Relaxed structures: CrSnO2

In CrSnO2, one Cr atom in 8 was replaced by Al or Cu. All runs used one cell of 32 atoms, in which the atoms and the lattice relaxed.

CrSnO2 (P63/mmc), spin-polarized, relaxed in r2SCAN+rVV10:
{"group": "P6_3/mmc", "cell": {"a": 3.048, "c": 13.055}, "sites": [["Cr", "2a", 0, 0, 0], ["O", "4f", "1/3", "2/3", 0.075], ["Sn", "2c", "1/3", "2/3", 0.25]]}

Al substituting for Cr in CrSnO2 (P63/mmc), 1 in 8, spin-polarized, relaxed in r2SCAN:
{"group": "P-3m1", "cell": {"a": 6.092, "c": 13.086}, "sites": [["Al", "1a", 0, 0, 0], ["Cr", "1b", 0, 0, 0.5], ["Cr", "3e", 0, 0.5, 0], ["Cr", "3f", 0, 0.5, 0.5], ["O", "2d", "1/3", "2/3", 0.5754], ["O", "2d", "1/3", "2/3", 0.9262], ["O", "6i", 0.1613, 0.3226, 0.0738], ["O", "6i", 0.1668, 0.3336, 0.4249], ["Sn", "2d", "1/3", "2/3", 0.7491], ["Sn", "6i", 0.1664, 0.3329, 0.2489]]}

Al substituting for Cr in CrSnO2 (P63/mmc), 1 in 8, spin-polarized, relaxed in PBEsol:
{"group": "P-3m1", "cell": {"a": 6.075, "c": 13.037}, "sites": [["Al", "1a", 0, 0, 0], ["Cr", "1b", 0, 0, 0.5], ["Cr", "3e", 0, 0.5, 0], ["Cr", "3f", 0, 0.5, 0.5], ["O", "2d", "1/3", "2/3", 0.5742], ["O", "2d", "1/3", "2/3", 0.9274], ["O", "6i", 0.1621, 0.3243, 0.0732], ["O", "6i", 0.1668, 0.3336, 0.4261], ["Sn", "2d", "1/3", "2/3", 0.7493], ["Sn", "6i", 0.1666, 0.3332, 0.249]]}

Al substituting for Cr in CrSnO2 (P63/mmc), 1 in 8, spin-polarized, relaxed in r2SCAN+rVV10:
{"group": "P-3m1", "cell": {"a": 6.073, "c": 13.046}, "sites": [["Al", "1a", 0, 0, 0], ["Cr", "1b", 0, 0, 0.5], ["Cr", "3e", 0, 0.5, 0], ["Cr", "3f", 0, 0.5, 0.5], ["O", "2d", "1/3", "2/3", 0.5755], ["O", "2d", "1/3", "2/3", 0.9259], ["O", "6i", 0.1613, 0.3226, 0.0739], ["O", "6i", 0.1668, 0.3336, 0.4247], ["Sn", "2d", "1/3", "2/3", 0.7493], ["Sn", "6i", 0.1664, 0.3329, 0.249]]}

Cu substituting for Cr in CrSnO2 (P63/mmc), 1 in 8, spin-polarized, relaxed in r2SCAN:
{"group": "P-3m1", "cell": {"a": 6.119, "c": 12.962}, "sites": [["Cr", "1b", 0, 0, 0.5], ["Cr", "3e", 0, 0.5, 0], ["Cr", "3f", 0, 0.5, 0.5], ["Cu", "1a", 0, 0, 0], ["O", "2d", "1/3", "2/3", 0.5754], ["O", "2d", "1/3", "2/3", 0.9231], ["O", "6i", 0.1667, 0.3334, 0.4246], ["O", "6i", 0.1739, 0.3478, 0.0784], ["Sn", "2d", "1/3", "2/3", 0.7499], ["Sn", "6i", 0.167, 0.3341, 0.2456]]}

Cu substituting for Cr in CrSnO2 (P63/mmc), 1 in 8, spin-polarized, relaxed in PBEsol:
{"group": "P-3m1", "cell": {"a": 6.098, "c": 12.949}, "sites": [["Cr", "1b", 0, 0, 0.5], ["Cr", "3e", 0, 0.5, 0], ["Cr", "3f", 0, 0.5, 0.5], ["Cu", "1a", 0, 0, 0], ["O", "2d", "1/3", "2/3", 0.5739], ["O", "2d", "1/3", "2/3", 0.9242], ["O", "6i", 0.1668, 0.3336, 0.4261], ["O", "6i", 0.1752, 0.3503, 0.0761], ["Sn", "2d", "1/3", "2/3", 0.7494], ["Sn", "6i", 0.167, 0.3341, 0.246]]}

Cu substituting for Cr in CrSnO2 (P63/mmc), 1 in 8, spin-polarized, relaxed in r2SCAN+rVV10:
{"group": "P-3m1", "cell": {"a": 6.098, "c": 12.927}, "sites": [["Cr", "1b", 0, 0, 0.5], ["Cr", "3e", 0, 0.5, 0], ["Cr", "3f", 0, 0.5, 0.5], ["Cu", "1a", 0, 0, 0], ["O", "2d", "1/3", "2/3", 0.5756], ["O", "2d", "1/3", "2/3", 0.9229], ["O", "6i", 0.1667, 0.3334, 0.4244], ["O", "6i", 0.1738, 0.3476, 0.0786], ["Sn", "2d", "1/3", "2/3", 0.75], ["Sn", "6i", 0.167, 0.3341, 0.2458]]}
